Relaxed structures: HfPd14Al

One point defect at a time was put into HfPd14Al: Pd vacancy (site 5 of 5); C interstitial. The perfect cell has 32 atoms. Its lattice was held, and the atoms relaxed.

A neutral Pd vacancy (site 5 of 5) in HfPd14Al (P4/mmm), 32-atom cell, relaxed in r2SCAN:
31
Lattice="-5.555 -5.555 0 5.555 -5.555 0 0 5.555 7.8189" pbc="T T T"
Pd 0.078 -8.387 0.034
Hf 0.001 -5.554 0.013
Pd 2.781 -5.561 0.011
Pd -2.832 -5.477 0.034
Pd -0.006 -2.774 0.011
Al 2.777 -2.778 0.005
Hf 0.009 0.009 0.03
Pd -1.404 -6.959 1.877
Pd 1.413 -7.021 1.913
Pd 1.393 -4.162 1.914
Pd 4.202 -4.166 1.922
Pd -1.465 -4.143 1.913
Pd -1.401 -1.401 1.935
Pd 1.389 -1.353 1.922
Pd -0.013 -5.568 3.883
Pd -2.806 -5.534 3.878
Pd -5.534 -2.806 3.878
Pd -2.802 -2.802 3.897
Pd -0.011 -2.776 3.903
Pd 2.789 -2.766 3.897
Pd -2.776 -0.011 3.903
Pd 0.009 0.009 3.898
Pd 1.395 -4.16 5.875
Pd -1.396 -4.149 5.915
Pd -4.149 -1.396 5.915
Pd -1.401 -1.401 5.939
Pd 1.396 -1.399 5.905
Pd 4.172 -1.383 5.892
Pd -1.399 1.396 5.905
Pd 1.396 1.396 5.9
Al 2.799 -2.756 7.797

A neutral Pd vacancy (site 5 of 5) in HfPd14Al (P4/mmm), 32-atom cell, relaxed in PBEsol:
31
Lattice="-5.5092 -5.5092 0 5.5092 -5.5092 0 0 5.5092 7.7742" pbc="T T T"
Al -2.752 -8.261 0.004
Pd 0.053 -8.302 0.027
Hf -5.492 -5.492 0.041
Pd -2.792 -5.456 0.027
Hf 0 -5.509 0.011
Pd 2.761 -5.517 0.012
Pd -0.008 -2.748 0.012
Pd 1.398 -6.962 1.913
Pd -1.388 -6.898 1.894
Pd -1.453 -4.111 1.913
Pd 1.38 -4.129 1.913
Pd 4.162 -4.127 1.925
Pd -1.388 -1.388 1.937
Pd 1.383 -1.347 1.925
Pd -2.781 -5.489 3.86
Pd -0.011 -5.52 3.864
Pd -5.489 -2.781 3.86
Pd -2.78 -2.78 3.871
Pd -0.008 -2.756 3.878
Pd 2.764 -2.745 3.879
Pd -2.756 -0.008 3.878
Pd 0.012 0.012 3.871
Pd 1.384 -4.126 5.841
Pd -1.384 -4.119 5.865
Pd -4.119 -1.384 5.865
Pd -1.389 -1.389 5.868
Pd 1.385 -1.386 5.858
Pd 4.137 -1.372 5.851
Pd -1.386 1.385 5.858
Pd 1.386 1.386 5.857
Al 2.765 -2.744 7.765

A neutral C interstitial in HfPd14Al (P4/mmm), 32-atom cell, relaxed in r2SCAN:
{"group": "Imm2", "cell": {"a": 7.856, "b": 15.638, "c": 7.856}, "sites": [["Al", "4d", 0, 0.2518, 0.5041], ["C", "2a", 0, 0, 0.2488], ["Hf", "4d", 0, 0.2505, 0.9968], ["Pd", "2a", 0, 0, 0.5079], ["Pd", "2a", 0, 0, 0.9926], ["Pd", "2b", 0, 0.5, 0.0014], ["Pd", "2b", 0, 0.5, 0.4976], ["Pd", "4c", 0.2446, 0.5, 0.7491], ["Pd", "4c", 0.2486, 0.5, 0.2501], ["Pd", "4d", 0, 0.1292, 0.7447], ["Pd", "4d", 0, 0.1305, 0.2571], ["Pd", "4d", 0, 0.3721, 0.2535], ["Pd", "4d", 0, 0.3723, 0.7457], ["Pd", "8e", 0.2465, 0.3719, 0.0028], ["Pd", "8e", 0.2471, 0.3712, 0.4971], ["Pd", "8e", 0.2489, 0.2496, 0.25]]}

A neutral C interstitial in HfPd14Al (P4/mmm), 32-atom cell, relaxed in PBEsol:
{"group": "Imm2", "cell": {"a": 7.791, "b": 15.548, "c": 7.791}, "sites": [["Al", "4d", 0, 0.2515, 0.5037], ["C", "2a", 0, 0, 0.249], ["Hf", "4d", 0, 0.2504, 0.9971], ["Pd", "2a", 0, 0, 0.5079], ["Pd", "2a", 0, 0, 0.9923], ["Pd", "2b", 0, 0.5, 0.0017], ["Pd", "2b", 0, 0.5, 0.4975], ["Pd", "4c", 0.2441, 0.5, 0.7491], ["Pd", "4c", 0.2486, 0.5, 0.2501], ["Pd", "4d", 0, 0.1284, 0.7453], ["Pd", "4d", 0, 0.1302, 0.2566], ["Pd", "4d", 0, 0.3729, 0.7462], ["Pd", "4d", 0, 0.3729, 0.253], ["Pd", "8e", 0.2467, 0.3719, 0.4972], ["Pd", "8e", 0.247, 0.3726, 0.0027], ["Pd", "8e", 0.2492, 0.2497, 0.25]]}
